Relaxed structures: TaP4

Films of TaP4 with (001) faces were cut to different thicknesses. Each has the bulk's composition, and bare surfaces. The in-plane lattice was held at the bulk's, and all atoms relaxed.

The (001) surface of TaP4 (C2/c), 5.5 Å film, relaxed in PBEsol (VASP):
10
Lattice="6.3046 0 0 -2.2708 4.8453 0 0 0 16.5131" pbc="T T F"
P 1.634 4.285 6.257
P -0.193 3.008 6.68
P 0.741 1.057 7.037
P 2.987 1.191 7.232
Ta 3.8 3.635 7.41
Ta -0.287 2.321 9.103
P 0.527 4.765 9.281
P 5.044 0.053 9.476
P 3.706 2.948 9.833
P 1.879 1.67 10.256

The (001) surface of TaP4 (C2/c), 8.3 Å film, relaxed in PBEsol (VASP):
15
Lattice="6.3046 0 0 -2.2708 4.8453 0 0 0 19.283" pbc="T T F"
P 1.662 3.834 6.307
P 0.836 0.537 6.751
Ta 3.972 3.206 7.031
P 3.039 0.837 7.098
P 0.018 2.532 7.116
P 2.807 0.247 9.276
P 3.519 3.543 9.337
Ta -0.467 2.843 9.641
P 4.892 0.614 9.946
P 1.903 2.176 10.007
P 2.505 1.977 12.185
P -0.396 3.416 12.167
Ta 4.923 1.178 12.252
P 0.865 0.475 12.532
P 1.657 3.846 12.976

The (001) surface of TaP4 (C2/c), 11.1 Å film, relaxed in PBEsol (VASP):
20
Lattice="6.3046 0 0 -2.2708 4.8453 0 0 0 22.0528" pbc="T T F"
P 1.591 3.734 6.359
P 0.767 0.437 6.723
Ta 3.893 3.13 7.017
P 2.967 0.761 7.081
P -0.067 2.429 7.108
P 2.753 0.176 9.258
P 3.465 3.52 9.328
Ta -0.526 2.765 9.67
P 4.823 0.553 10.034
P 1.843 2.111 9.963
P -0.435 3.535 12.019
P 2.546 1.977 12.09
Ta 4.914 1.323 12.383
P 0.924 0.567 12.725
P 1.636 3.912 12.795
P 4.456 1.659 14.945
Ta 0.495 0.958 15.036
P 1.422 3.327 14.972
P 3.622 3.651 15.329
P 2.798 0.354 15.694
